Relaxed structures: KO3Br

Films of KO3Br with (11-20) faces were cut to different thicknesses. Each has the bulk's composition, and bare surfaces. The in-plane lattice was held at the bulk's, and all atoms relaxed.

The (11-20) surface of KO3Br (R3m), 5.9 Å film, relaxed in r2SCAN (VASP):
10
Lattice="6.4565 0.0183 0 -0.4942 4.3639 0 0 0 18.6154" pbc="T T F"
O 1.185 2.25 6.848
Br -0.177 2.205 7.799
K 2.921 0.206 7.91
O 5.843 0.61 7.882
O 0.418 2.551 9.327
O 3.647 2.56 9.288
K 6.149 0.215 10.706
O 2.615 0.601 10.734
Br 3.051 2.214 10.816
O 4.413 2.259 11.768

The (11-20) surface of KO3Br (R3m), 5.9 Å film, relaxed in LDA (CP2K):
10
Lattice="6.2104 0.0547 0 -0.4504 4.2191 0 0 0 18.6154" pbc="T T F"
O 1.15 2.233 6.89
K 2.795 0.234 7.912
O 5.629 0.552 7.943
Br -0.193 2.145 7.885
O 3.571 2.488 9.201
O 0.466 2.461 9.415
K 5.9 0.261 10.703
O 2.524 0.525 10.673
Br 2.913 2.172 10.731
O 4.255 2.261 11.725

The (11-20) surface of KO3Br (R3m), 8.9 Å film, relaxed in r2SCAN (VASP):
15
Lattice="6.4565 0.0183 0 -0.4942 4.3639 0 0 0 21.5788" pbc="T T F"
O 1.339 2.153 6.822
Br -0.078 2.176 7.696
O 5.872 0.605 7.794
K 3.05 0.174 7.946
O 0.45 2.55 9.237
O 3.768 2.549 9.469
K 6.12 0.167 10.789
O 2.562 0.623 10.789
Br 2.773 2.287 10.789
O 3.768 2.549 12.11
O 0.45 2.55 12.342
K 3.05 0.174 13.633
O 5.872 0.605 13.785
Br -0.078 2.176 13.883
O 1.339 2.153 14.757

The (11-20) surface of KO3Br (R3m), 8.9 Å film, relaxed in LDA (CP2K):
15
Lattice="6.2104 0.0547 0 -0.4504 4.2191 0 0 0 21.5788" pbc="T T F"
O 1.288 2.174 6.887
Br -0.108 2.12 7.812
O 5.662 0.543 7.875
K 2.902 0.209 8.014
O 0.492 2.451 9.357
O 3.688 2.485 9.456
K 5.859 0.207 10.789
O 2.477 0.549 10.789
Br 2.673 2.236 10.789
O 3.688 2.485 12.123
O 0.492 2.451 12.222
K 2.902 0.209 13.565
O 5.662 0.543 13.704
Br -0.108 2.12 13.766
O 1.288 2.174 14.691

The (11-20) surface of KO3Br (R3m), 11.9 Å film, relaxed in r2SCAN (VASP):
20
Lattice="6.4565 0.0183 0 -0.4942 4.3639 0 0 0 24.5422" pbc="T T F"
O 1.306 2.194 6.841
Br -0.091 2.155 7.744
O 5.907 0.568 7.803
K 3.049 0.177 7.89
O 0.458 2.491 9.288
O 3.76 2.533 9.35
Br 2.862 2.267 10.736
K 6.23 0.143 10.811
O 2.64 0.606 10.751
O 3.945 2.535 11.982
O 0.717 2.526 12.56
K 3.002 0.134 13.731
O 5.869 0.616 13.792
Br 6.09 2.276 13.806
O 0.532 2.524 15.192
O 3.686 2.5 15.254
K 6.277 0.186 16.652
O 2.679 0.559 16.739
Br 3.137 2.164 16.799
O 4.535 2.203 17.702

The (11-20) surface of KO3Br (R3m), 11.9 Å film, relaxed in PBEsol (VASP):
20
Lattice="6.4543 0.0003 0 -0.5062 4.352 0 0 0 24.5422" pbc="T T F"
O 1.317 2.204 6.854
O 5.892 0.54 7.782
Br -0.087 2.151 7.761
K 3.066 0.186 7.899
O 0.458 2.456 9.324
O 3.741 2.53 9.351
Br 2.837 2.257 10.743
K 6.245 0.096 10.821
O 2.622 0.585 10.757
O 3.921 2.534 12
O 0.694 2.534 12.542
K 3.017 0.096 13.721
O 5.849 0.585 13.785
Br 6.064 2.257 13.799
O 0.514 2.53 15.191
O 3.686 2.456 15.219
K 6.293 0.186 16.643
O 2.665 0.54 16.76
Br 3.14 2.151 16.781
O 4.544 2.204 17.688

The (11-20) surface of KO3Br (R3m), 11.9 Å film, relaxed in LDA (CP2K):
20
Lattice="6.2104 0.0547 0 -0.4504 4.2191 0 0 0 24.5422" pbc="T T F"
O 1.236 2.204 6.976
Br -0.135 2.103 7.934
K 2.888 0.214 7.994
O 5.68 0.515 7.967
O 3.657 2.473 9.354
O 0.489 2.406 9.478
O 2.551 0.534 10.788
Br 2.766 2.217 10.769
K 5.983 0.198 10.89
O 3.895 2.468 12.005
O 0.79 2.441 12.537
K 2.878 0.171 13.652
O 5.657 0.561 13.754
Br 5.872 2.244 13.773
O 3.594 2.434 15.064
O 0.552 2.445 15.188
K 5.993 0.241 16.549
O 2.574 0.487 16.576
Br 2.97 2.131 16.609
O 4.341 2.231 17.566
